Crystal record: Ti4PdInC2 (P-6m2)

Ti4PdInC2 was built from Ti4CuInC2 (P-6m2) by replacing Cu by Pd.

Method
r2SCAN: meta-GGA DFT (our DFT code), gave the structure
HSE06: hybrid DFT (our DFT code), relaxed for itself
PBEsol: plane-wave DFT (our DFT code), relaxed for itself

Computing times, on virtual CPUs of a shared AMD EPYC server
Method | k-points | One run
r2SCAN (our DFT code) | 13×13×3 | 29 s on 1 CPU
PBEsol (our DFT code) | 13×13×3 | 30 s on 1 CPU
MS-B86bl (VASP) | 13×13×3 | not given
SCAN (GPAW) | 13×13×3 | not given
HSE03 (our DFT code) | 11×11×3 | 53 s on 6 CPUs
HSE06 (our DFT code) | 11×11×3 | 65 s on 6 CPUs
One run is the wall time to compute the 8-atom cell from scratch, at fixed geometry with those k-points, plus any analysis of its bands, orbitals and charges, which differs between methods.

The formation energy's elemental references include diamond-cubic C. The resistivity is only the part that phonons cause in a perfect, ordered crystal, by the Boltzmann equation with harmonic phonons and no thermal expansion. In tests, half of 74 compounds measured 1.1 to 2 times r2SCAN's value, or 1.2 to 2.1 times PBEsol's, in part from their defects. A quarter measured more, carbides often several times as much, and a few about a third less than was computed. The mean over directions is the inverse of the mean conductivity, and is near a polycrystal's value. HSE06 tends to make a metal's bands too wide and its moments too large, so a GGA is often nearer to measurement.

Structure
The crystal is hexagonal (P-6m2). Its primitive cell in fractional coordinates:
a, b, c = 3.075, 3.075, 13.706 Å; α, β, γ = 90°, 90°, 120°
C 0.6667 0.3333 0.2404
C 0.6667 0.3333 0.7596
Ti 0 0 0.3223
Ti 0 0 0.6777
Ti 0.3333 0.6667 0.1538
Ti 0.3333 0.6667 0.8462
Pd 0 0 0
In 0.3333 0.6667 0.5

Properties
Property | r2SCAN | HSE06 | PBEsol
Formation energy (eV/atom) | −0.798 | −0.813 | −0.741
Volume per atom (Å³) | 14.03 | 13.87 | 13.71
Resistivity from phonons at 300 K (mean over directions), in μΩ cm | 60.7 | n/a | 51.2
Bulk modulus (GPa) | n/a | n/a | 159

It has no band gap in r2SCAN, and the states at the Fermi level are mainly Ti d. It has none in HSE03 or HSE06 either.

Stability
At 0 K, r2SCAN finds no imaginary vibration in a supercell of 400 atoms.